Relaxed structures: BiOBr

Biaxial strain was applied to BiOBr in the (001) plane. Positive strain is tensile. The atoms and the rest of the lattice relaxed, so that the only stress is the imposed one.

BiOBr (P4/nmm), -1.5% biaxial strain in the (001) plane, relaxed in HSE06+D3 (VASP):
{"group": "P4/nmm", "origin": 2, "cell": {"a": 3.838, "c": 8.672}, "sites": [["Bi", "2c", 0.25, 0.25, 0.8538], ["Br", "2c", 0.25, 0.25, 0.3312], ["O", "2a", 0.25, 0.75, 0]]}

BiOBr (P4/nmm), -1.5% biaxial strain in the (001) plane, relaxed in rev-vdW-DF2 (VASP):
{"group": "P4/nmm", "origin": 2, "cell": {"a": 3.885, "c": 8.365}, "sites": [["Bi", "2c", 0.25, 0.25, 0.8467], ["Br", "2c", 0.25, 0.25, 0.3433], ["O", "2a", 0.25, 0.75, 0]]}

BiOBr (P4/nmm), -1.5% biaxial strain in the (001) plane, relaxed in r2SCAN+D3(BJ) (VASP):
{"group": "P4/nmm", "origin": 2, "cell": {"a": 3.864, "c": 8.355}, "sites": [["Bi", "2c", 0.25, 0.25, 0.8479], ["Br", "2c", 0.25, 0.25, 0.3416], ["O", "2a", 0.25, 0.75, 0]]}

BiOBr (P4/nmm), -3% biaxial strain in the (001) plane, relaxed in HSE06+D3 (VASP):
{"group": "P4/nmm", "origin": 2, "cell": {"a": 3.78, "c": 8.832}, "sites": [["Bi", "2c", 0.25, 0.25, 0.8542], ["Br", "2c", 0.25, 0.25, 0.3313], ["O", "2a", 0.25, 0.75, 0]]}

BiOBr (P4/nmm), -3% biaxial strain in the (001) plane, relaxed in rev-vdW-DF2 (VASP):
{"group": "P4/nmm", "origin": 2, "cell": {"a": 3.826, "c": 8.559}, "sites": [["Bi", "2c", 0.25, 0.25, 0.8478], ["Br", "2c", 0.25, 0.25, 0.3424], ["O", "2a", 0.25, 0.75, 0]]}

BiOBr (P4/nmm), -3% biaxial strain in the (001) plane, relaxed in r2SCAN+D3(BJ) (VASP):
{"group": "P4/nmm", "origin": 2, "cell": {"a": 3.805, "c": 8.54}, "sites": [["Bi", "2c", 0.25, 0.25, 0.8487], ["Br", "2c", 0.25, 0.25, 0.341], ["O", "2a", 0.25, 0.75, 0]]}

BiOBr (P4/nmm), -4.5% biaxial strain in the (001) plane, relaxed in HSE06+D3 (VASP):
{"group": "P4/nmm", "origin": 2, "cell": {"a": 3.721, "c": 8.993}, "sites": [["Bi", "2c", 0.25, 0.25, 0.8545], ["Br", "2c", 0.25, 0.25, 0.3316], ["O", "2a", 0.25, 0.75, 0]]}

BiOBr (P4/nmm), -4.5% biaxial strain in the (001) plane, relaxed in rev-vdW-DF2 (VASP):
{"group": "P4/nmm", "origin": 2, "cell": {"a": 3.767, "c": 8.748}, "sites": [["Bi", "2c", 0.25, 0.25, 0.8488], ["Br", "2c", 0.25, 0.25, 0.342], ["O", "2a", 0.25, 0.75, 0]]}

BiOBr (P4/nmm), -4.5% biaxial strain in the (001) plane, relaxed in r2SCAN+D3(BJ) (VASP):
{"group": "P4/nmm", "origin": 2, "cell": {"a": 3.746, "c": 8.724}, "sites": [["Bi", "2c", 0.25, 0.25, 0.8496], ["Br", "2c", 0.25, 0.25, 0.3407], ["O", "2a", 0.25, 0.75, 0]]}

BiOBr (P4/nmm), -4.5% biaxial strain in the (001) plane, other dimensions held, relaxed in HSE06+D3 (VASP):
{"group": "P4/nmm", "origin": 2, "cell": {"a": 3.721, "c": 8.498}, "sites": [["Bi", "2c", 0.25, 0.25, 0.8469], ["Br", "2c", 0.25, 0.25, 0.345], ["O", "2a", 0.25, 0.75, 0]]}

BiOBr (P4/nmm), -4.5% biaxial strain in the (001) plane, other dimensions held, relaxed in rev-vdW-DF2 (VASP):
{"group": "P4/nmm", "origin": 2, "cell": {"a": 3.767, "c": 8.17}, "sites": [["Bi", "2c", 0.25, 0.25, 0.8395], ["Br", "2c", 0.25, 0.25, 0.3555], ["O", "2a", 0.25, 0.75, 0]]}

BiOBr (P4/nmm), -4.5% biaxial strain in the (001) plane, other dimensions held, relaxed in r2SCAN+D3(BJ) (VASP):
{"group": "P4/nmm", "origin": 2, "cell": {"a": 3.746, "c": 8.165}, "sites": [["Bi", "2c", 0.25, 0.25, 0.8407], ["Br", "2c", 0.25, 0.25, 0.3537], ["O", "2a", 0.25, 0.75, 0]]}
